Relaxed structures: Ca2Ir2In

The outermost plane of Ca on both faces of a (100) film of Ca2Ir2In was replaced by Sr, Y or Ba. The film has 15 atoms in its cell. They relaxed, at the in-plane lattice that an earlier step gave it.

A (100) film of Ca2Ir2In, about 10 Å thick (on the ordered crystal's own axes), relaxed in PBEsol:
15
Lattice="6.8632 0 0 0 4.5309 0 0 0 22.2316" pbc="T T F"
Ca 4.361 0 6.404
Ir 2.581 2.265 7.028
In 0.02 2.265 7.67
Ir 4.428 2.265 8.572
Ca 2.18 0 8.79
Ca 5.67 0 9.929
Ir 0.887 2.265 10.256
In 3.432 2.265 11.116
Ir 5.976 2.265 11.975
Ca 1.193 0 12.303
Ca 4.683 0 13.441
Ir 2.435 2.265 13.66
In 6.843 2.265 14.561
Ir 4.282 2.265 15.204
Ca 2.502 0 15.827

A (100) film of Ca2Ir2In, about 10 Å thick (on the ordered crystal's own axes), relaxed in r2SCAN:
15
Lattice="6.8632 0 0 0 4.5309 0 0 0 22.2316" pbc="T T F"
Ca 4.374 0 6.311
Ir 2.585 2.265 6.943
In 0.016 2.265 7.649
Ir 4.398 2.265 8.528
Ca 2.184 0 8.743
Ca 5.663 0 9.91
Ir 0.885 2.265 10.253
In 3.432 2.265 11.116
Ir 5.978 2.265 11.978
Ca 1.2 0 12.321
Ca 4.679 0 13.488
Ir 2.466 2.265 13.703
In 6.847 2.265 14.582
Ir 4.279 2.265 15.289
Ca 2.489 0 15.92

A (100) film of Ca2Ir2In, about 10 Å thick (on the ordered crystal's own axes), with Sr for the outermost Ca, relaxed in PBEsol:
15
Lattice="6.8632 0 0 0 4.5309 0 0 0 22.4217" pbc="T T F"
Sr 4.415 0 6.293
Ir 2.553 2.265 7.119
In 0.01 2.265 7.79
Ir 4.405 2.265 8.665
Ca 2.194 0 8.866
Ca 5.664 0 10.022
Ir 0.895 2.265 10.362
In 3.432 2.265 11.211
Ir 5.968 2.265 12.059
Ca 1.199 0 12.4
Ca 4.669 0 13.556
Ir 2.459 2.265 13.757
In 6.853 2.265 14.632
Ir 4.31 2.265 15.302
Sr 2.448 0 16.128

A (100) film of Ca2Ir2In, about 10 Å thick (on the ordered crystal's own axes), with Sr for the outermost Ca, relaxed in r2SCAN:
15
Lattice="6.8632 0 0 0 4.5309 0 0 0 22.4217" pbc="T T F"
Sr 4.435 0 6.193
Ir 2.555 2.265 7.04
In 0.007 2.265 7.768
Ir 4.377 2.265 8.622
Ca 2.2 0 8.818
Ca 5.658 0 10.005
Ir 0.892 2.265 10.358
In 3.432 2.265 11.211
Ir 5.971 2.265 12.064
Ca 1.205 0 12.417
Ca 4.664 0 13.604
Ir 2.486 2.265 13.8
In 6.856 2.265 14.653
Ir 4.308 2.265 15.382
Sr 2.428 0 16.228

A (100) film of Ca2Ir2In, about 10 Å thick (on the ordered crystal's own axes), with Y for the outermost Ca, relaxed in PBEsol:
15
Lattice="6.8632 0 0 0 4.5309 0 0 0 22.4217" pbc="T T F"
Y 4.341 0 6.606
Ir 2.711 2.265 7.081
In 0.114 2.265 7.657
Ir 4.559 2.265 8.63
Ca 2.156 0 8.962
Ca 5.691 0 10.039
Ir 0.869 2.265 10.321
In 3.432 2.265 11.211
Ir 5.994 2.265 12.101
Ca 1.172 0 12.382
Ca 4.707 0 13.459
Ir 2.304 2.265 13.792
In 6.749 2.265 14.765
Ir 4.153 2.265 15.341
Y 2.522 0 15.816

A (100) film of Ca2Ir2In, about 10 Å thick (on the ordered crystal's own axes), with Y for the outermost Ca, relaxed in r2SCAN:
15
Lattice="6.8632 0 0 0 4.5309 0 0 0 22.4217" pbc="T T F"
Y 4.341 0 6.503
Ir 2.706 2.265 6.984
In 0.103 2.265 7.636
Ir 4.52 2.265 8.577
Ca 2.166 0 8.926
Ca 5.684 0 10.016
Ir 0.866 2.265 10.315
In 3.432 2.265 11.211
Ir 5.997 2.265 12.106
Ca 1.179 0 12.406
Ca 4.697 0 13.495
Ir 2.343 2.265 13.845
In 6.76 2.265 14.785
Ir 4.157 2.265 15.438
Y 2.522 0 15.918

A (100) film of Ca2Ir2In, about 10 Å thick (on the ordered crystal's own axes), with Ba for the outermost Ca, relaxed in PBEsol:
15
Lattice="6.8632 0 0 0 4.5309 0 0 0 22.4217" pbc="T T F"
Ba 4.346 0 6.068
Ir 2.547 2.265 7.106
In 0.006 2.265 7.795
Ir 4.398 2.265 8.664
Ca 2.207 0 8.871
Ca 5.666 0 10.01
Ir 0.902 2.265 10.37
In 3.432 2.265 11.211
Ir 5.961 2.265 12.052
Ca 1.197 0 12.412
Ca 4.656 0 13.551
Ir 2.466 2.265 13.758
In 6.857 2.265 14.627
Ir 4.317 2.265 15.315
Ba 2.517 0 16.354

A (100) film of Ca2Ir2In, about 10 Å thick (on the ordered crystal's own axes), with Ba for the outermost Ca, relaxed in r2SCAN:
15
Lattice="6.8632 0 0 0 4.5309 0 0 0 22.4217" pbc="T T F"
Ba 4.372 0 5.948
Ir 2.549 2.265 7.028
In 0.006 2.265 7.775
Ir 4.373 2.265 8.622
Ca 2.218 0 8.821
Ca 5.661 0 9.994
Ir 0.899 2.265 10.364
In 3.432 2.265 11.211
Ir 5.964 2.265 12.058
Ca 1.202 0 12.427
Ca 4.645 0 13.601
Ir 2.49 2.265 13.8
In 6.858 2.265 14.647
Ir 4.314 2.265 15.393
Ba 2.491 0 16.473
